Orthorhombic InSn2Sb3 from first principles

This crystal was modelled from CuSn2Sb3 (Cc) by replacing Cu by In.

We optimised the atoms and lattice with plane-wave r2SCAN in VASP, keeping the symmetry. We then ran the hybrid HSE06 (VASP) on the result. For comparison we relaxed it with PBEsol (VASP) and the machine-learned potential PET-OMat-S.

Computing times, on virtual CPUs of a shared AMD EPYC server
Method | k-points | One run
r2SCAN (VASP) | 5×5×5 | not given
r2SCAN (GPAW) | 5×5×5 | 23 min on 8 CPUs
PBEsol (VASP) | 5×5×5 | not given
HLE17 (VASP) | 5×5×5 | not given
HSE06 (VASP) | 6×6×6 | not given
PET-OMat-S | n/a | under 1 s on 1 CPU
One run is the wall time to compute the 12-atom cell from scratch, at fixed geometry with those k-points, plus any analysis of its bands, orbitals and charges, which differs between methods. HSE06 (VASP) takes its exact exchange from every second k-point along each axis.

The cell's proportions changed by 102% as it relaxed. HSE06 tends to make a metal's bands too wide and its moments too large, so a GGA is often nearer to measurement. The density of states is a broadened average over interpolated bands, and can be 20% or more from the value at the Fermi level itself.

The crystal is orthorhombic (Cmcm). Its primitive cell in POSCAR format:
InSn2Sb3
1.0
3.0158 -9.2386 0.5259
3.0158 9.2386 0.5259
-1.046 0 5.9987
In Sn Sb
2 4 6
Direct
0.969 0.1356 0.9284
0.1356 0.969 0.4284
0.8041 0.3005 0.4284
0.3005 0.8041 0.9284
0.6344 0.4702 0.9284
0.4702 0.6344 0.4284
0.4694 0.6352 0.9284
0.6352 0.4694 0.4284
0.3048 0.7998 0.4284
0.7998 0.3048 0.9284
0.1355 0.9691 0.9284
0.9691 0.1355 0.4284

Property | r2SCAN | HSE06 | PBEsol | PET-OMat-S
Formation energy (eV/atom) | −0.005 | n/a | −0.026 | 0.012
Volume per atom (Å³) | 28.70 | n/a | 27.97 | 29.26
Density of states within 0.4 eV of E_F (states/eV per atom) | 0.48 | 0.41 | 0.51 | n/a

It has no band gap in r2SCAN. It has none in HSE06 either.

At 0 K, PET-OMat-S finds a vibration that is very soft or unstable.